HfZrIBr3Cl2 (P1)

HfZrIBr3Cl2 was derived from ZrI2Cl (Ama2) by making a 1 + 1 superlattice of Zr and Hf (100) planes (on the ordered crystal's own axes), then replacing 75% of the I by Br in an ordered pattern.

r2SCAN+D3(BJ): meta-GGA DFT (VASP), gave the structure
HSE06+D3(BJ): hybrid DFT (VASP), at the r2SCAN+D3(BJ) geometry
rev-vdW-DF2: plane-wave DFT (VASP), relaxed for itself

Computing times, on virtual CPUs of a shared Intel Xeon server
Method | k-points | One run
r2SCAN+D3(BJ) (VASP) | 6×6×6 | not given
r2SCAN+D3(BJ) (GPAW) | 6×6×6 | 7.6 min on 8 CPUs
rev-vdW-DF2 (VASP) | 6×6×6 | not given
HSE03 (VASP) | 3×3×3 | not given
HSE06+D3(BJ) (VASP) | 3×3×3 | not given
One run is the wall time to compute the 8-atom cell from scratch, at fixed geometry with those k-points, plus any analysis of its bands, orbitals and charges, which differs between methods.

Spin-orbit coupling is left out of the properties listed below, though the crystal holds I. The formation energy's elemental references include the Br2 molecule and the I2 molecule. The density of states is a broadened average over interpolated bands, and can be 20% or more from the value at the Fermi level itself.

The crystal is triclinic (P1). Its primitive cell in JSON:
{"lattice_angstrom": [[-0.0156, -0.0315, 6.1834], [-6.744, -0.1163, 0.0036], [3.1651, -5.9258, 0.0071]], "species": ["Cl", "Cl", "Hf", "Zr", "Br", "Br", "Br", "I"], "fractional": [[0.2429, 0.2972, 0.9893], [0.7576, 0.0253, 0.7175], [0.0096, 0.0005, 0.0003], [0.4897, 0.9983, 0.0003], [0.2428, 0.0047, 0.3305], [0.7566, 0.6887, 0.0201], [0.7525, 0.3123, 0.3091], [0.2483, 0.6561, 0.6496]]}

Property | r2SCAN+D3(BJ) | HSE06+D3(BJ) | rev-vdW-DF2
Band gap (eV) | 0.26 | 0.82 | 0.00
Formation energy (eV/atom) | −1.787 | n/a | −1.646
Volume per atom (Å³) | 31.17 | n/a | 30.39
Density of states within 0.4 eV of E_F (states/eV per atom) | n/a | n/a | 0.57